Relaxed structures: SiGe

Biaxial strain was applied to SiGe in the (0001) plane. Positive strain is tensile. The atoms and the rest of the lattice relaxed, so that the only stress is the imposed one.

SiGe (P63mc), -0.8% biaxial strain in the (0001) plane, relaxed in PBEsol (VASP):
{"group": "P6_3mc", "cell": {"a": 3.869, "c": 6.456}, "sites": [["Ge", "2b", "1/3", "2/3", 0.9364], ["Si", "2b", "1/3", "2/3", 0.5636]]}

SiGe (P63mc), -1.6% biaxial strain in the (0001) plane, relaxed in PBEsol (VASP):
{"group": "P6_3mc", "cell": {"a": 3.838, "c": 6.473}, "sites": [["Ge", "2b", "1/3", "2/3", 0.9356], ["Si", "2b", "1/3", "2/3", 0.5644]]}

SiGe (P63mc), -2.4% biaxial strain in the (0001) plane, relaxed in PBEsol (VASP):
{"group": "P6_3mc", "cell": {"a": 3.807, "c": 6.491}, "sites": [["Ge", "2b", "1/3", "2/3", 0.9348], ["Si", "2b", "1/3", "2/3", 0.5652]]}

SiGe (P63mc), -2.4% biaxial strain in the (0001) plane, other dimensions held, relaxed in PBEsol (VASP):
{"group": "P6_3mc", "cell": {"a": 3.807, "c": 6.439}, "sites": [["Ge", "2b", "1/3", "2/3", 0.9353], ["Si", "2b", "1/3", "2/3", 0.5647]]}
